Relaxed structures: BaSrHf2O6

In BaSrHf2O6, a fraction x of the Hf atoms was replaced by Zr. Every composition used one cell of 20 atoms with 4 of these sites, and the atoms and the lattice relaxed.

BaSrHfZrO6 (P4/nmm), unstable to distortion according to a learned potential, relaxed in PBEsol (Quantum ESPRESSO):
{"group": "P4/nmm", "origin": 2, "cell": {"a": 5.863, "c": 8.29}, "sites": [["Ba", "2b", 0.25, 0.75, 0.5], ["Hf", "2c", 0.25, 0.25, 0.753], ["O", "2c", 0.25, 0.25, 0.5009], ["O", "2c", 0.25, 0.25, 0.9994], ["O", "8j", 0.0008, 0.0008, 0.7565], ["Sr", "2a", 0.25, 0.75, 0], ["Zr", "2c", 0.25, 0.25, 0.2467]]}
